Relaxed structures: Mn2B

In Mn2B, one Mn atom in 16 was replaced by V or Mo. All runs used one cell of 24 atoms, in which the atoms and the lattice relaxed.

V substituting for Mn in Mn2B (I4/mcm), 1 in 16, relaxed in PBEsol (our DFT code):
{"group": "Imm2", "cell": {"a": 7.112, "b": 8.196, "c": 7.081}, "sites": [["B", "8e", 0.2454, 0.1307, 0.7493], ["B", "8e", 0.2499, 0.3749, 0.7489], ["Mn", "2a", 0, 0, 0.3406], ["Mn", "2a", 0, 0, 0.6604], ["Mn", "2b", 0, 0.5, 0.666], ["Mn", "4c", 0.1608, 0, 0.9977], ["Mn", "4c", 0.161, 0.5, 0.0023], ["Mn", "4d", 0, 0.2491, 0.1595], ["Mn", "4d", 0, 0.2516, 0.8418], ["Mn", "8e", 0.1599, 0.2484, 0.4991], ["V", "2b", 0, 0.5, 0.3414]]}

V substituting for Mn in Mn2B (I4/mcm), 1 in 16, relaxed in r2SCAN (VASP):
{"group": "Imm2", "cell": {"a": 7.131, "b": 8.216, "c": 7.1}, "sites": [["B", "8e", 0.2449, 0.1311, 0.7492], ["B", "8e", 0.25, 0.3747, 0.7488], ["Mn", "2a", 0, 0, 0.3404], ["Mn", "2a", 0, 0, 0.6606], ["Mn", "2b", 0, 0.5, 0.6666], ["Mn", "4c", 0.1611, 0, 0.9978], ["Mn", "4c", 0.1612, 0.5, 0.0022], ["Mn", "4d", 0, 0.2494, 0.1598], ["Mn", "4d", 0, 0.2517, 0.8419], ["Mn", "8e", 0.1599, 0.2484, 0.4989], ["V", "2b", 0, 0.5, 0.3414]]}

Mo substituting for Mn in Mn2B (I4/mcm), 1 in 16, spin-polarized, relaxed in PBEsol (our DFT code):
{"group": "Imm2", "cell": {"a": 7.148, "b": 8.249, "c": 7.117}, "sites": [["B", "8e", 0.2426, 0.1368, 0.7481], ["B", "8e", 0.2497, 0.3744, 0.7493], ["Mn", "2a", 0, 0, 0.3406], ["Mn", "2a", 0, 0, 0.6605], ["Mn", "2b", 0, 0.5, 0.6732], ["Mn", "4c", 0.1601, 0, 0.9978], ["Mn", "4c", 0.1632, 0.5, 0.0026], ["Mn", "4d", 0, 0.2443, 0.1563], ["Mn", "4d", 0, 0.2513, 0.8433], ["Mn", "8e", 0.1596, 0.2479, 0.4991], ["Mo", "2b", 0, 0.5, 0.3398]]}
